Tetragonal Ir2ZnC2 from first principles

Ir2ZnC2 was built from Ir2ZnB2 (I4/mmm) by replacing B by C.

How was it computed?
VASP relaxed the cell in PBE, with PBE PAW potentials (C, Zn, Ir), a 520 eV cutoff, Gaussian smearing of 0.1 eV. A copy was also relaxed with the machine-learned potential SevenNet-l3i5.

Computing times, on virtual CPUs of a shared server
Method | k-points | One run
PBE (VASP) | 13×13×13 | 5.1 min on 1 CPU
SevenNet-l3i5 | n/a | under 1 s on 1 CPU
One run is the wall time to compute the 5-atom cell from scratch, at fixed geometry with those k-points, plus any analysis of its bands, orbitals and charges, which differs between methods.

The cell's proportions changed by 29% as it relaxed. The density of states is a broadened average over interpolated bands, and can be 20% or more from the value at the Fermi level itself. The formation energy's elemental references include diamond-cubic C.

Where are the atoms?
Tetragonal, I4/mmm (No. 139), with a = 3.323 Å, c = 10.945 Å
C 4d (0, 1/2, 1/4)
Zn 2a (0, 0, 0)
Ir 4e (0, 0, 0.3598)

What is known of its stability?
At 0 K, SevenNet-l3i5 finds no imaginary vibration in a supercell of 20 atoms. In PBE it is unstable against its elements.

What does the calculation predict?
Property | Method and value
Formation energy (eV/atom) | PBE gives 0.648, SevenNet-l3i5 gives 0.610
Volume per atom (Å³) | PBE gives 12.09, SevenNet-l3i5 gives 11.69
Bulk modulus (GPa) | SevenNet-l3i5 gives 193
Density of states at E_F (states/eV per atom) | PBE gives 0.23

It has no band gap in PBE.